Monoclinic Na2ScPS4 from first principles

This crystal was derived from Na2ScSbSe4 (P2/m) by replacing Se by S, then replacing Sb by P.

The geometry is from r2SCAN (our DFT code, 500 eV cutoff) under symmetry constraints. Values from the hybrid HSE06 (our DFT code) and PBEsol (our DFT code) follow a separate relaxation.

Computing times, on virtual CPUs of a shared AMD EPYC server
Method | k-points | One run
r2SCAN (our DFT code) | 4×7×4 | 38 s on 1 CPU
PBEsol (our DFT code) | 4×7×4 | 24 s on 1 CPU
r2SCAN+D3(BJ)-ATM (our DFT code) | 4×7×4 | 20 s on 1 CPU
RS-DDH (VASP) | 2×4×2 | not given
HSE06 (our DFT code) | 3×4×3 | 50 s on 1 CPU
One run is the wall time to compute the 8-atom cell from scratch, at fixed geometry with those k-points, plus any analysis of its bands, orbitals and charges, which differs between methods. One run of RS-DDH (VASP) leaves out the run for its permittivity. Semilocal runs correct the energies, forces and stresses of HSE06 (our DFT code) for a coarse k-mesh, and a single run's time leaves them out.

A machine-learned potential finds that this structure, once disturbed, distorts and gains at least 37 meV per atom. The formation energy's elemental references include orthorhombic P and the S8 molecule. The HSE06 k-mesh is coarse, which can put its gap about 0.05 eV off.

The crystal is monoclinic (P2/m). Its primitive cell in extended XYZ format, in Å:
8
Lattice="6.4476 0 -0.0052 0 3.6893 0 -2.1133 0 6.53" pbc="T T T"
Na 0 0 0
Na 3.224 1.845 -0.003
Sc -1.057 1.845 3.265
S 0.092 0 4.651
S 4.243 0 1.874
S 1.136 1.845 1.903
S 3.198 1.845 4.621
P 2.167 0 3.262

Band gap (eV): r2SCAN gives 1.32, HSE06 gives 1.66, PBEsol gives 1.03
Formation energy (eV/atom): r2SCAN gives −1.252, HSE06 gives −1.159, PBEsol gives −1.136
Volume per atom (Å³): r2SCAN gives 19.41, HSE06 gives 19.31, PBEsol gives 18.96
Bulk modulus (GPa): HSE06 gives 57, PBEsol gives 57
Harmonic-mean electron mass (m_e): r2SCAN gives 0.298, HSE06 gives 0.282, PBEsol gives 0.275
Harmonic-mean hole mass (m_e): r2SCAN gives 0.41, HSE06 gives 0.39, PBEsol gives 0.36

In r2SCAN the gap is indirect; the valence edge is mainly S p and P s.

At 0 K, r2SCAN finds it unstable, with imaginary vibration at the zone centre (down to 221i cm⁻¹).